Relaxed structures: ZrTi3O8

In ZrTi3O8, every Ti atom was replaced by Si, Ge or Hf. Each began in the structure of ZrTi3O8, and the atoms and the lattice relaxed within its symmetry.

ZrTi3O8 (Cmmm), relaxed in PBEsol:
{"group": "Cmmm", "cell": {"a": 6.553, "b": 6.609, "c": 6.045}, "sites": [["O", "4i", 0, 0.3056, 0], ["O", "4j", 0, 0.3143, 0.5], ["O", "8o", 0.2002, 0, 0.2346], ["Ti", "2a", 0, 0, 0], ["Ti", "4l", 0, 0.5, 0.2442], ["Zr", "2d", 0, 0, 0.5]]}

ZrTi3O8 (Cmmm), relaxed in r2SCAN+rVV10:
{"group": "Cmmm", "cell": {"a": 6.544, "b": 6.605, "c": 6.07}, "sites": [["O", "4i", 0, 0.3051, 0], ["O", "4j", 0, 0.3145, 0.5], ["O", "8o", 0.2004, 0, 0.2346], ["Ti", "2a", 0, 0, 0], ["Ti", "4l", 0, 0.5, 0.244], ["Zr", "2d", 0, 0, 0.5]]}

ZrSi3O8 (Cmmm), relaxed in PBEsol:
{"group": "Cmmm", "cell": {"a": 6.023, "b": 6.3, "c": 5.718}, "sites": [["O", "4i", 0, 0.3052, 0], ["O", "4j", 0, 0.3263, 0.5], ["O", "8o", 0.2049, 0, 0.2192], ["Si", "2a", 0, 0, 0], ["Si", "4l", 0, 0.5, 0.2369], ["Zr", "2d", 0, 0, 0.5]]}

ZrSi3O8 (Cmmm), relaxed in r2SCAN+rVV10:
{"group": "Cmmm", "cell": {"a": 5.992, "b": 6.283, "c": 5.714}, "sites": [["O", "4i", 0, 0.3049, 0], ["O", "4j", 0, 0.3267, 0.5], ["O", "8o", 0.2055, 0, 0.2184], ["Si", "2a", 0, 0, 0], ["Si", "4l", 0, 0.5, 0.2363], ["Zr", "2d", 0, 0, 0.5]]}

ZrGe3O8 (Cmmm), relaxed in PBEsol:
{"group": "Cmmm", "cell": {"a": 6.349, "b": 6.491, "c": 5.983}, "sites": [["Ge", "2a", 0, 0, 0], ["Ge", "4l", 0, 0.5, 0.242], ["O", "4i", 0, 0.3044, 0], ["O", "4j", 0, 0.3194, 0.5], ["O", "8o", 0.2012, 0, 0.2316], ["Zr", "2d", 0, 0, 0.5]]}

ZrGe3O8 (Cmmm), relaxed in r2SCAN+rVV10:
{"group": "Cmmm", "cell": {"a": 6.308, "b": 6.462, "c": 5.968}, "sites": [["Ge", "2a", 0, 0, 0], ["Ge", "4l", 0, 0.5, 0.2413], ["O", "4i", 0, 0.3038, 0], ["O", "4j", 0, 0.3201, 0.5], ["O", "8o", 0.2022, 0, 0.2301], ["Zr", "2d", 0, 0, 0.5]]}

ZrHf3O8 (Cmmm), relaxed in PBEsol:
{"group": "Cmmm", "cell": {"a": 6.835, "b": 6.842, "c": 6.435}, "sites": [["Hf", "2a", 0, 0, 0], ["Hf", "4l", 0, 0.5, 0.2495], ["O", "4i", 0, 0.305, 0], ["O", "4j", 0, 0.3062, 0.5], ["O", "8o", 0.1952, 0, 0.2485], ["Zr", "2d", 0, 0, 0.5]]}

ZrHf3O8 (Cmmm), relaxed in r2SCAN+rVV10:
{"group": "Cmmm", "cell": {"a": 6.83, "b": 6.838, "c": 6.452}, "sites": [["Hf", "2a", 0, 0, 0], ["Hf", "4l", 0, 0.5, 0.2494], ["O", "4i", 0, 0.305, 0], ["O", "4j", 0, 0.3064, 0.5], ["O", "8o", 0.1954, 0, 0.2481], ["Zr", "2d", 0, 0, 0.5]]}

ZrHf3O8 (Cmmm), held on the lattice of ZrTi3O8, relaxed in PBEsol:
{"group": "Cmmm", "cell": {"a": 6.553, "b": 6.609, "c": 6.045}, "sites": [["Hf", "2a", 0, 0, 0], ["Hf", "4l", 0, 0.5, 0.2496], ["O", "4i", 0, 0.3009, 0], ["O", "4j", 0, 0.302, 0.5], ["O", "8o", 0.1988, 0, 0.2487], ["Zr", "2d", 0, 0, 0.5]]}

ZrHf3O8 (Cmmm), held on the lattice of ZrTi3O8, relaxed in r2SCAN+rVV10:
{"group": "Cmmm", "cell": {"a": 6.543, "b": 6.605, "c": 6.072}, "sites": [["Hf", "2a", 0, 0, 0], ["Hf", "4l", 0, 0.5, 0.2495], ["O", "4i", 0, 0.3012, 0], ["O", "4j", 0, 0.3025, 0.5], ["O", "8o", 0.1986, 0, 0.2484], ["Zr", "2d", 0, 0, 0.5]]}
